CdOsF6 (R-3)

The starting structure is a calculated one, made by putting other elements into a structure from the Materials Project or the Crystallography Open Database and relaxing it with the learned potential PET-OMat.

Method
r2SCAN: meta-GGA DFT (VASP), gave the structure
PBEsol: plane-wave DFT (Quantum ESPRESSO), relaxed for itself
SevenNet-0: machine-learned potential, relaxed for itself

Computing times, on virtual CPUs of a shared Intel Xeon server
Method | k-points | One run
r2SCAN (VASP) | 8×8×8 | not given
r2SCAN (GPAW) | 8×8×8 | 9.9 min on 8 CPUs
PBEsol (Quantum ESPRESSO) | 8×8×8 | not given
v2-sregTM (VASP) | 8×8×8 | not given
SevenNet-0 | n/a | under 1 s on 1 CPU
One run is the wall time to compute the 8-atom cell from scratch, at fixed geometry with those k-points, plus any analysis of its bands, orbitals and charges, which differs between methods.

r2SCAN tends to overstate a metal's moments. r2SCAN often misses the gap of magnetic compounds like this one. The density of states is a broadened average over interpolated bands, and can be 20% or more from the value at the Fermi level itself. The spins were started parallel, and another order may lie lower. A review of the runs doubts the density of states, as the average over energy may be far from the value at the Fermi level itself, and can even change the other way.

Properties
Property | r2SCAN | PBEsol | SevenNet-0
Formation energy (eV/atom) | −2.037 | −1.792 | −1.836
Spin moment per atom (μB) | 0.25 | 0.25 | n/a
Volume per atom (Å³) | 14.10 | 14.50 | 15.37
Bulk modulus (GPa) | n/a | n/a | 15
Density of states at E_F (states/eV per atom) | 0.61 | 0.80 | n/a

It has no band gap in r2SCAN, and the states at the Fermi level are mainly Os d. The hybrid HSE06 in the program VASP has no result, as it failed a test of convergence.

Stability
At 0 K, SevenNet-0 finds no imaginary vibration in a supercell of 64 atoms.

Structure
The crystal is trigonal (R-3). Its primitive cell in fractional coordinates:
a, b, c = 5.768, 5.768, 5.768 Å; α, β, γ = 52.79°, 52.79°, 52.79°
F 0.7253 0.1103 0.4303
F 0.2747 0.8897 0.5697
F 0.1103 0.4303 0.7253
F 0.8897 0.5697 0.2747
F 0.4303 0.7253 0.1103
F 0.5697 0.2747 0.8897
Cd 0 0 0
Os 0.5 0.5 0.5